Computed properties of CdZn5Sb4 (P-42m)

CdZn5Sb4 was modelled from CdZn5P4 (P-42m; itself made from Zn3P2 by substitution) by replacing P by Sb.

The geometry is from PBEsol (VASP, 450 eV cutoff) under symmetry constraints. Values from the machine-learned potential PET-OMat-S follow a separate relaxation.

Computing times, on virtual CPUs of a shared server
Method | k-points | One run
PBEsol (VASP) | 6×6×6 | 2.6 min on 4 CPUs
PET-OMat-S | n/a | under 1 s on 1 CPU
One run is the wall time to compute the 10-atom cell from scratch, at fixed geometry with those k-points, plus any analysis of its bands, orbitals and charges, which differs between methods.

A machine-learned potential finds that this structure, once disturbed, distorts and gains at least 86 meV per atom. The density of states is a broadened average over interpolated bands, and can be 20% or more from the value at the Fermi level itself.

Method | Formation energy (eV/atom) | Volume per atom (Å³) | Density of states at E_F (states/eV per atom)
PBEsol | 0.180 | 25.33 | 0.23
PET-OMat-S | 0.112 | 27.08 | n/a

It has no band gap in PBEsol.

At 0 K, PET-OMat-S finds it unstable, with imaginary vibration at the zone centre (down to 42i cm⁻¹). In PBEsol it is unstable against its elements.

{"space_group": "P-42m (No. 111)", "abc_angstrom": [6.394, 6.394, 6.196], "angles": [90, 90, 90], "sites": [["Sb", "4n", 0.2393, 0.2393, 0.2522], ["Zn", "2f", 0, 0.5, 0.5], ["Zn", "2e", 0, 0.5, 0], ["Zn", "1c", 0, 0, 0.5], ["Cd", "1d", 0.5, 0.5, 0]]}